Orthorhombic YSc3In2N6 from first principles

The starting structure is that of ScN (Fm-3m), with 1/6 of the Sc replaced by Y and 1/3 of the Sc replaced by In in one ordered arrangement.

Method
VASP relaxed the cell in PBEsol, with PBE PAW potentials (N, Sc_sv, Y_sv, In_d), a 520 eV cutoff, Gaussian smearing of 0.02 eV. That geometry also served for SCAN (VASP). A copy was also relaxed with the machine-learned potential PET-OMat-S.

Computing times, on virtual CPUs of a shared server
Method | k-points | One run
PBEsol (VASP) | 8×6×3 | 3.6 min on 2 CPUs
SCAN (VASP) | 8×6×3 | 8.6 min on 2 CPUs
PET-OMat-S | n/a | under 1 s on 1 CPU
One run is the wall time to compute the 12-atom cell from scratch, at fixed geometry with those k-points, plus any analysis of its bands, orbitals and charges, which differs between methods.

Properties
Band gap (eV): PBEsol gives 1.03, SCAN gives 1.51
Formation energy (eV/atom): PBEsol gives −1.259, PET-OMat-S gives −1.151
Volume per atom (Å³): PBEsol gives 12.20, PET-OMat-S gives 12.58
Bulk modulus (GPa): PET-OMat-S gives 173
Harmonic-mean electron mass (m_e): PBEsol gives 0.388

In PBEsol the gap is nearly direct; the valence edge is mainly N p; the conduction edge is mainly Sc d.

Stability
At 0 K, PET-OMat-S finds no imaginary vibration in a supercell of 48 atoms.

Structure
The crystal is orthorhombic, Pmm2 (No. 25), with a = 3.264 Å, b = 4.619 Å, c = 9.708 Å. Its sites are N 1b (0, 1/2, 0.656), 1c (1/2, 0, 0.508), 1b (0, 1/2, 0.336), 1c (1/2, 0, 0.169), 1b (0, 1/2, 0.013), 1c (1/2, 0, 0.822); Sc 1a (0, 0, 0.660), 1d (1/2, 1/2, 0.500), 1d (1/2, 1/2, 0.173); Y 1a (0, 0, 0.998); In 1d (1/2, 1/2, 0.828), 1a (0, 0, 0.335). Y has 6 N at 2.31 to 2.37 Å; Sc has 6 N at 2.20 to 2.31 Å; In has 6 N at 2.29 to 2.43 Å.